Relaxed structures: FeGa3

In FeGa3, a fraction x of the Fe atoms was replaced by Ru. Every composition used one cell of 16 atoms with 4 of these sites, and the atoms and the lattice relaxed.

FeGa3 (P42/mnm), relaxed in B3LYP:
{"group": "P4_2/mnm", "cell": {"a": 6.27, "c": 6.611}, "sites": [["Fe", "4f", 0.1591, 0.1591, 0], ["Ga", "4c", 0, 0.5, 0], ["Ga", "8j", 0.1537, 0.8463, 0.2361]]}

Fe3RuGa12 (Amm2), relaxed in PBEsol:
{"group": "Amm2", "cell": {"a": 6.517, "b": 8.854, "c": 8.811}, "sites": [["Fe", "2a", 0, 0, 0.8426], ["Fe", "4e", 0.5, 0.1557, 0.5022], ["Ga", "4c", 0.2674, 0, 0.3514], ["Ga", "4c", 0.2675, 0, 0.6589], ["Ga", "4d", 0, 0.242, 0.7468], ["Ga", "4e", 0.5, 0.2472, 0.2503], ["Ga", "8f", 0.2409, 0.1582, 0.9955], ["Ru", "2a", 0, 0, 0.1562]]}

Fe3RuGa12 (Amm2), relaxed in r2SCAN:
{"group": "Amm2", "cell": {"a": 6.557, "b": 8.866, "c": 8.828}, "sites": [["Fe", "2a", 0, 0, 0.841], ["Fe", "4e", 0.5, 0.1571, 0.5022], ["Ga", "4c", 0.268, 0, 0.6579], ["Ga", "4c", 0.2687, 0, 0.3519], ["Ga", "4d", 0, 0.2419, 0.7468], ["Ga", "4e", 0.5, 0.248, 0.2508], ["Ga", "8f", 0.2403, 0.1574, 0.9955], ["Ru", "2a", 0, 0, 0.1576]]}

Fe3RuGa12 (Amm2), relaxed in r2SCAN+rVV10:
{"group": "Amm2", "cell": {"a": 6.525, "b": 8.843, "c": 8.804}, "sites": [["Fe", "2a", 0, 0, 0.8414], ["Fe", "4e", 0.5, 0.1569, 0.5023], ["Ga", "4c", 0.2679, 0, 0.6581], ["Ga", "4c", 0.2682, 0, 0.3522], ["Ga", "4d", 0, 0.2418, 0.7466], ["Ga", "4e", 0.5, 0.2476, 0.2507], ["Ga", "8f", 0.2406, 0.1574, 0.9954], ["Ru", "2a", 0, 0, 0.1574]]}

FeRuGa6 (Pmn21), relaxed in PBEsol:
{"group": "Pmn2_1", "cell": {"a": 6.576, "b": 6.309, "c": 6.314}, "sites": [["Fe", "2a", 0, 0.5903, 0.8447], ["Ga", "2a", 0, 0.2516, 0.9875], ["Ga", "2a", 0, 0.7413, 0.5079], ["Ga", "4b", 0.2361, 0.8956, 0.8438], ["Ga", "4b", 0.2364, 0.585, 0.1568], ["Ru", "2a", 0, 0.9042, 0.1586]]}

FeRuGa6 (Pmn21), relaxed in r2SCAN:
{"group": "Pmn2_1", "cell": {"a": 6.623, "b": 6.319, "c": 6.325}, "sites": [["Fe", "2a", 0, 0.5887, 0.843], ["Ga", "2a", 0, 0.2523, 0.9891], ["Ga", "2a", 0, 0.74, 0.5076], ["Ga", "4b", 0.2349, 0.895, 0.8443], ["Ga", "4b", 0.2362, 0.5864, 0.1558], ["Ru", "2a", 0, 0.9056, 0.16]]}

FeRuGa6 (Pmn21), relaxed in r2SCAN+rVV10:
{"group": "Pmn2_1", "cell": {"a": 6.59, "b": 6.303, "c": 6.308}, "sites": [["Fe", "2a", 0, 0.589, 0.8435], ["Ga", "2a", 0, 0.2518, 0.9882], ["Ga", "2a", 0, 0.7401, 0.5078], ["Ga", "4b", 0.2354, 0.8945, 0.8444], ["Ga", "4b", 0.2363, 0.5859, 0.1559], ["Ru", "2a", 0, 0.9053, 0.1599]]}

FeRuGa6 (Pmn21), relaxed in B3LYP:
{"group": "Pmn2_1", "cell": {"a": 6.749, "b": 6.401, "c": 6.416}, "sites": [["Fe", "2a", 0, 0.5872, 0.8395], ["Ga", "2a", 0, 0.2545, 0.9927], ["Ga", "2a", 0, 0.742, 0.5074], ["Ga", "4b", 0.2339, 0.8955, 0.8453], ["Ga", "4b", 0.2374, 0.5894, 0.1545], ["Ru", "2a", 0, 0.9076, 0.1608]]}

FeRu3Ga12 (Amm2), relaxed in PBEsol:
{"group": "Amm2", "cell": {"a": 6.623, "b": 9.003, "c": 9.05}, "sites": [["Fe", "2a", 0, 0, 0.1575], ["Ga", "4c", 0.2603, 0, 0.3373], ["Ga", "4c", 0.261, 0, 0.653], ["Ga", "4d", 0, 0.2426, 0.2528], ["Ga", "4e", 0.5, 0.2476, 0.749], ["Ga", "8f", 0.232, 0.1536, 0.0049], ["Ru", "2a", 0, 0, 0.8435], ["Ru", "4e", 0.5, 0.1582, 0.4976]]}

FeRu3Ga12 (Amm2), relaxed in r2SCAN:
{"group": "Amm2", "cell": {"a": 6.67, "b": 9.021, "c": 9.065}, "sites": [["Fe", "2a", 0, 0, 0.1591], ["Ga", "4c", 0.2604, 0, 0.3385], ["Ga", "4c", 0.2621, 0, 0.6524], ["Ga", "4d", 0, 0.2426, 0.2526], ["Ga", "4e", 0.5, 0.2486, 0.7486], ["Ga", "8f", 0.2312, 0.1527, 0.0049], ["Ru", "2a", 0, 0, 0.8421], ["Ru", "4e", 0.5, 0.1598, 0.4977]]}

FeRu3Ga12 (Amm2), relaxed in r2SCAN+rVV10:
{"group": "Amm2", "cell": {"a": 6.638, "b": 8.998, "c": 9.042}, "sites": [["Fe", "2a", 0, 0, 0.1588], ["Ga", "4c", 0.2603, 0, 0.3382], ["Ga", "4c", 0.2616, 0, 0.6522], ["Ga", "4d", 0, 0.2425, 0.2528], ["Ga", "4e", 0.5, 0.2482, 0.7486], ["Ga", "8f", 0.2315, 0.1526, 0.0051], ["Ru", "2a", 0, 0, 0.8423], ["Ru", "4e", 0.5, 0.1595, 0.4975]]}

RuGa3 (P42/mnm), relaxed in HSE06 (doubtful: two programs disagree under PBEsol):
{"group": "P4_2/mnm", "cell": {"a": 6.462, "c": 6.708}, "sites": [["Ga", "4c", 0, 0.5, 0], ["Ga", "8j", 0.1546, 0.8454, 0.2351], ["Ru", "4f", 0.1592, 0.1592, 0]]}

RuGa3 (P42/mnm), relaxed in r2SCAN+rVV10:
{"group": "P4_2/mnm", "cell": {"a": 6.444, "c": 6.695}, "sites": [["Ga", "4c", 0, 0.5, 0], ["Ga", "8j", 0.1545, 0.8455, 0.2348], ["Ru", "4f", 0.1596, 0.1596, 0]]}

RuGa3 (P42/mnm), relaxed in B3LYP:
{"group": "P4_2/mnm", "cell": {"a": 6.545, "c": 6.862}, "sites": [["Ga", "4c", 0, 0.5, 0], ["Ga", "8j", 0.1537, 0.8463, 0.2343], ["Ru", "4f", 0.1616, 0.1616, 0]]}
